Relaxed structures: TiCuAl4

Films of TiCuAl4 with (010) faces were cut to different thicknesses. Each has the bulk's composition, and bare surfaces. Indices refer to the conventional cell of the ordered crystal (Amm2). The in-plane lattice was held at the bulk's, and all atoms relaxed.

The (010) surface of TiCuAl4 (Amm2), 3.9 Å film, relaxed in PBE (GPAW):
12
Lattice="3.8659 0 0 0 11.9785 0 0 0 14.9712" pbc="T T F"
Al 1.933 2.087 6.103
Al 0 0.071 6.212
Al 1.933 9.503 6.585
Ti 0 4.229 6.691
Al 1.933 6.21 6.682
Cu 0 7.846 6.94
Cu 0 1.857 8.031
Al 1.933 0.221 8.289
Ti 0 10.219 8.28
Al 1.933 3.514 8.386
Al 0 6.06 8.759
Al 1.933 8.076 8.868

The (010) surface of TiCuAl4 (Amm2), 5.9 Å film, relaxed in PBE (GPAW):
18
Lattice="3.8659 0 0 0 11.9785 0 0 0 16.9424" pbc="T T F"
Al 1.933 2.025 6.444
Al 1.933 6.093 6.357
Al 0 0.101 6.488
Ti 0 4.069 6.539
Al 1.933 9.793 6.537
Cu 0 7.844 6.72
Al 1.933 0.072 8.471
Cu 0 1.995 8.471
Al 1.933 3.943 8.471
Al 0 5.983 8.471
Al 1.933 7.961 8.471
Ti 0 10.032 8.471
Cu 0 7.844 10.222
Ti 0 4.069 10.404
Al 1.933 9.793 10.406
Al 0 0.101 10.455
Al 1.933 2.025 10.499
Al 1.933 6.093 10.585

The (010) surface of TiCuAl4 (Amm2), 7.9 Å film, relaxed in PBE (GPAW):
24
Lattice="3.8659 0 0 0 11.9785 0 0 0 18.9136" pbc="T T F"
Al 0 0.239 6.38
Al 1.933 9.307 6.377
Al 1.933 2.162 6.489
Al 1.933 6.116 6.48
Ti 0 4.179 6.7
Cu 0 7.667 6.765
Al 1.933 0.047 8.225
Ti 0 10.01 8.238
Cu 0 2.111 8.497
Al 1.933 4.044 8.608
Al 1.933 7.967 8.636
Al 0 6.043 8.703
Al 0 0.054 10.211
Al 1.933 1.978 10.277
Al 1.933 10.034 10.305
Cu 0 8.1 10.416
Ti 0 4.02 10.676
Al 1.933 6.036 10.689
Cu 0 1.678 12.149
Ti 0 10.168 12.213
Al 1.933 0.127 12.433
Al 1.933 8.151 12.425
Al 1.933 3.318 12.537
Al 0 6.229 12.533
